Relaxed structures: HfSn3S8

Sheets with different numbers of (0001) layers were taken from layered HfSn3S8, stacked as in the bulk. Each sheet stands free in vacuum, and its atoms and in-plane lattice relaxed.

HfSn3S8 (P-3m1), relaxed in r2SCAN+rVV10:
{"group": "P-3m1", "cell": {"a": 7.321, "c": 5.955}, "sites": [["Hf", "1a", 0, 0, 0], ["S", "2d", "1/3", "2/3", 0.7569], ["S", "6i", 0.1659, 0.3318, 0.2463], ["Sn", "3e", 0, 0.5, 0]]}

A sheet of HfSn3S8 (P-3m1), 1 layer, relaxed in r2SCAN+D3(BJ):
12
Lattice="7.3204 0 0 -3.6602 6.3397 0 0 0 15.9762" pbc="T T F"
S 0 2.113 6.537
S 3.66 2.107 6.524
S -1.824 5.286 6.524
S 1.824 5.286 6.524
Sn 0 0 7.988
Hf 3.66 0 7.988
Sn -1.83 3.17 7.988
Sn 1.83 3.17 7.988
S 3.66 4.226 9.439
S 1.836 1.053 9.452
S 5.485 1.053 9.452
S 0 4.233 9.452

A sheet of HfSn3S8 (P-3m1), 1 layer, relaxed in rVV10:
12
Lattice="7.4413 0 0 -3.7207 6.4444 0 0 0 15.9762" pbc="T T F"
S 0 2.148 6.506
S 3.721 2.126 6.499
S -1.841 5.381 6.499
S 1.841 5.381 6.499
Sn 0 0 7.988
Hf 3.721 0 7.988
Sn -1.86 3.222 7.988
Sn 1.86 3.222 7.988
S 1.879 1.063 9.477
S 5.562 1.063 9.477
S 0 4.318 9.477
S 3.721 4.296 9.47

A sheet of HfSn3S8 (P-3m1), 2 layers, relaxed in r2SCAN+D3(BJ):
24
Lattice="7.3199 0 0 -3.6599 6.3392 0 0 0 21.8288" pbc="T T F"
S 0 2.113 6.484
S 3.66 2.101 6.47
S -1.819 5.289 6.47
S 1.819 5.289 6.47
Hf 3.66 0 7.948
Sn 1.833 3.171 7.93
Sn 5.487 3.171 7.93
Sn 3.66 6.336 7.93
S 1.833 1.055 9.398
S 5.487 1.055 9.398
S 0 4.23 9.398
S 3.66 4.226 9.38
S 0 2.113 12.449
S 3.66 2.11 12.431
S -1.827 5.284 12.431
S 1.827 5.284 12.431
Sn 0 0.003 13.899
Hf 3.66 0 13.881
Sn -1.827 3.168 13.899
Sn 1.827 3.168 13.899
S 3.66 4.226 15.345
S 1.841 1.05 15.359
S 5.479 1.05 15.359
S 0 4.238 15.359

A sheet of HfSn3S8 (P-3m1), 2 layers, relaxed in rVV10:
24
Lattice="7.4523 0 0 -3.7261 6.4539 0 0 0 21.8288" pbc="T T F"
S 3.726 2.126 6.493
S 0 2.151 6.504
S -1.841 5.391 6.493
S 1.841 5.391 6.493
Hf 3.726 0 7.974
Sn 1.865 3.228 7.983
Sn 5.588 3.228 7.983
Sn 3.726 6.452 7.983
S 1.884 1.064 9.469
S 5.569 1.064 9.469
S 0 4.326 9.469
S 3.726 4.303 9.461
S 3.726 2.127 12.36
S 0 2.151 12.367
S -1.842 5.39 12.36
S 1.842 5.39 12.36
Sn 0 0.002 13.846
Sn -1.862 3.226 13.846
Sn 1.862 3.226 13.846
Hf 3.726 0 13.855
S 1.885 1.063 15.336
S 5.567 1.063 15.336
S 0 4.328 15.336
S 3.726 4.303 15.325

A sheet of HfSn3S8 (P-3m1), 3 layers, relaxed in r2SCAN+D3(BJ):
36
Lattice="7.3219 0 0 -3.661 6.341 0 0 0 27.6813" pbc="T T F"
S 0 2.114 6.478
S 3.661 2.101 6.465
S -1.82 5.29 6.465
S 1.82 5.29 6.465
Hf 3.661 0 7.943
Sn 1.833 3.172 7.923
Sn 5.488 3.172 7.923
Sn 3.661 6.337 7.923
S 1.833 1.055 9.391
S 5.489 1.055 9.391
S 0 4.23 9.391
S 3.661 4.227 9.373
S 0 2.114 12.397
S 3.661 2.105 12.378
S -1.823 5.289 12.378
S 1.823 5.289 12.378
Sn 0 0 13.841
Hf 3.661 0 13.841
Sn -1.83 3.17 13.841
Sn 1.83 3.17 13.841
S 1.838 1.052 15.303
S 5.484 1.052 15.303
S 0 4.236 15.303
S 3.661 4.227 15.284
S 0 2.114 18.308
S 3.661 2.111 18.29
S -1.828 5.286 18.29
S 1.828 5.286 18.29
Hf 3.661 0 19.738
Sn 0 0.003 19.758
Sn -1.827 3.169 19.758
Sn 1.827 3.169 19.758
S 1.841 1.051 21.216
S 5.481 1.051 21.216
S 0 4.24 21.216
S 3.661 4.227 21.203

A sheet of HfSn3S8 (P-3m1), 3 layers, relaxed in rVV10:
36
Lattice="7.4581 0 0 -3.7291 6.4589 0 0 0 27.6813" pbc="T T F"
S 3.729 2.128 6.512
S 0 2.153 6.523
S -1.843 5.395 6.512
S 1.843 5.395 6.512
Hf 3.729 0 7.989
Sn 1.866 3.23 8.001
Sn 5.592 3.23 8.001
Sn 3.729 6.458 8.001
S 1.885 1.064 9.485
S 5.573 1.064 9.485
S 0 4.33 9.485
S 3.729 4.306 9.478
S 3.729 2.126 12.353
S 0 2.153 12.365
S -1.841 5.396 12.353
S 1.841 5.396 12.353
Sn 0 0 13.841
Hf 3.729 0 13.841
Sn -1.865 3.229 13.841
Sn 1.865 3.229 13.841
S 1.888 1.063 15.328
S 5.57 1.063 15.328
S 0 4.333 15.328
S 3.729 4.306 15.316
S 3.729 2.129 18.196
S 0 2.153 18.203
S -1.844 5.395 18.196
S 1.844 5.395 18.196
Sn 0 0.001 19.68
Hf 3.729 0 19.693
Sn -1.863 3.229 19.68
Sn 1.863 3.229 19.68
S 1.886 1.064 21.17
S 5.572 1.064 21.17
S 0 4.331 21.17
S 3.729 4.306 21.159

A sheet of HfSn3S8 (P-3m1), 3 layers, relaxed in r2SCAN+rVV10:
36
Lattice="7.3205 0 0 -3.6603 6.3398 0 0 0 27.6813" pbc="T T F"
S 0 2.113 6.43
S 3.66 2.1 6.417
S -1.819 5.29 6.417
S 1.819 5.29 6.417
Hf 3.66 0 7.899
Sn 1.833 3.172 7.877
Sn 5.487 3.172 7.877
Sn 3.66 6.336 7.877
S 1.833 1.055 9.349
S 5.488 1.055 9.349
S 0 4.23 9.349
S 3.66 4.227 9.33
S 0 2.113 12.393
S 3.66 2.104 12.374
S -1.822 5.288 12.374
S 1.822 5.288 12.374
Sn 0 0 13.841
Hf 3.66 0 13.841
Sn -1.83 3.17 13.841
Sn 1.83 3.17 13.841
S 1.838 1.052 15.307
S 5.482 1.052 15.307
S 0 4.236 15.307
S 3.66 4.227 15.288
S 3.66 2.11 18.333
S -1.827 5.285 18.333
S 1.827 5.285 18.333
S 0 2.113 18.351
Sn 0 0.004 19.805
Hf 3.66 0 19.782
Sn -1.827 3.168 19.805
Sn 1.827 3.168 19.805
S 1.842 1.05 21.264
S 5.479 1.05 21.264
S 0 4.24 21.264
S 3.66 4.227 21.251
